Relaxed structures: Ba2AlTaSe6

Hydrostatic pressure was applied to Ba2AlTaSe6. The atoms and the lattice relaxed at each pressure.

Ba2AlTaSe6 (P4/mmm), at 1 GPa, relaxed in PBE (GPAW):
{"group": "P4/mmm", "cell": {"a": 5.08, "c": 10.233}, "sites": [["Al", "1a", 0, 0, 0], ["Ba", "2h", 0.5, 0.5, 0.2288], ["Se", "2e", 0, 0.5, 0.5], ["Se", "2f", 0, 0.5, 0], ["Se", "2g", 0, 0, 0.2516], ["Ta", "1b", 0, 0, 0.5]]}

Ba2AlTaSe6 (P4/mmm), at 2 GPa, relaxed in PBE (GPAW):
{"group": "P4/mmm", "cell": {"a": 5.059, "c": 10.157}, "sites": [["Al", "1a", 0, 0, 0], ["Ba", "2h", 0.5, 0.5, 0.23], ["Se", "2e", 0, 0.5, 0.5], ["Se", "2f", 0, 0.5, 0], ["Se", "2g", 0, 0, 0.2509], ["Ta", "1b", 0, 0, 0.5]]}

Ba2AlTaSe6 (P4/mmm), at 3 GPa, relaxed in PBE (GPAW):
{"group": "P4/mmm", "cell": {"a": 5.038, "c": 10.091}, "sites": [["Al", "1a", 0, 0, 0], ["Ba", "2h", 0.5, 0.5, 0.231], ["Se", "2e", 0, 0.5, 0.5], ["Se", "2f", 0, 0.5, 0], ["Se", "2g", 0, 0, 0.2503], ["Ta", "1b", 0, 0, 0.5]]}
